Magnetic moments of K5TlV2O7 (Pc)

The starting structure is that of K6Ti2O7 (Pc), with Ti replaced by V, and the K on one of its sites replaced by Tl.

Method
VASP relaxed the atoms and the lattice in PBE+U, with PBE PAW potentials (O, K_sv, V_pv, Tl_d), a 520 eV cutoff, Gaussian smearing of 0.05 eV, U = 3.25 eV on V d and 4×3×3 k-points along the computed cell's own vectors. r2SCAN was run once at that geometry, with no U, from the same starting spins. The spins are collinear and spin–orbit coupling is left out, so no moment has an orbital part. An atom's moment is the part within a sphere round it, so the atoms' moments needn't add up to the cell's. In a test, such moments on V to Ni lay typically 0.2 to 0.4 μB from measured ordered moments. In a test, a search of spin orders like the one below ended with antiparallel spins for three in four known antiferromagnets, and with parallel ones for seven in eight ferromagnets.

Computing times, on virtual CPUs of a shared Intel Xeon server
Method | k-points | Work | Runs | Total CPU time
PBE+U (VASP) | 4×3×3 | 1 cell of 30 atoms, relaxed | 9 | 23 h
r2SCAN (VASP) | 4×3×3 | 1 cell of 30 atoms, fixed geometry | 1 | 3.8 h
A total includes any relaxation, mostly from another method's geometry, and further runs for band edges, spin states, other properties or references, whose cells and meshes can differ.

The PBE+U formation energy is against the pure elements, each relaxed by the same method but with no U on V. It includes the fitted corrections of Wang et al. (2021) that the Materials Project uses: −0.687 eV for each O and −1.700 eV for each V. In a test on known compounds, such values lay typically 0.05 eV per atom from measured enthalpies, and over 0.18 in one case of ten. It doesn't show whether the crystal is stable against other compounds.

Structure
The crystal is monoclinic (Pc). Its 30-atom cell in fractional coordinates:
a, b, c = 6.56, 9.471, 11.295 Å; α, β, γ = 90°, 122.59°, 90°
O 0.2612 0.9224 0.4842
O 0.8299 0.5523 0.7946
O 0.5565 0.3377 0.5604
O 0.2612 0.0776 0.9842
O 0.0744 0.1425 0.1674
O 0.8299 0.4477 0.2946
O 0.7624 0.9722 0.9134
O 0.8367 0.2642 0.8672
O 0.8367 0.7358 0.3672
O 0.3633 0.4577 0.7245
O 0.3633 0.5423 0.2245
O 0.5565 0.6623 0.0604
O 0.0744 0.8575 0.6674
O 0.7624 0.0278 0.4134
K 0.102 0.2172 0.4106
K 0.2591 0.5903 0.4251
K 0.2591 0.4097 0.9251
K 0.9074 0.4542 0.0792
K 0.9074 0.5458 0.5792
K 0.102 0.7827 0.9106
K 0.5175 0.725 0.8116
K 0.7092 0.0519 0.6387
K 0.7092 0.9481 0.1387
K 0.5175 0.275 0.3116
V 0.9928 0.1121 0.9885
V 0.6274 0.6 0.2283
V 0.9928 0.8879 0.4885
V 0.6274 0.4 0.7283
Tl 0.3458 0.0917 0.7892
Tl 0.3458 0.9083 0.2892

Spin moments in μB, in the same order of atoms:
PBE+U: −0.02 0.01 −0.02 −0.02 −0.02 0.01 −0.01 −0.02 −0.02 −0.02 −0.02 −0.02 −0.02 −0.01 0.00 0.00 0.00 0.00 0.00 0.00 0.00 0.00 0.00 0.00 0.99 0.94 0.99 0.94 0.01 0.01
r2SCAN: −0.01 0.02 −0.02 −0.01 −0.01 0.02 −0.01 −0.05 −0.05 −0.01 −0.01 −0.02 −0.01 −0.01 0.00 0.00 0.00 0.00 0.00 0.00 0.00 0.00 0.00 0.00 1.01 0.84 1.01 0.84 0.02 0.02

Results
Property | Method and value
Net spin moment of the 30-atom cell | PBE+U gives 4.00 μB, r2SCAN gives 4.01 μB
Formation energy | PBE+U gives −2.029 eV/atom
Volume | PBE+U gives 19.71 Å³ per atom

In PBE+U the state given has parallel spins, and a gap at the computed k-points. Its spins started with sizes of 3 μB on V. The crystal was first relaxed from a start with parallel spins, and two other patterns of signs were then tried at that geometry. The first state is the one given. The nearest other had antiparallel spins that cancel, and lay within 1 meV per atom of V of it, above or below. So small a difference leaves the true order open. The relaxation kept the symmetry of the atoms and their starting spins. Any distortions of under 0.02 Å were then averaged out.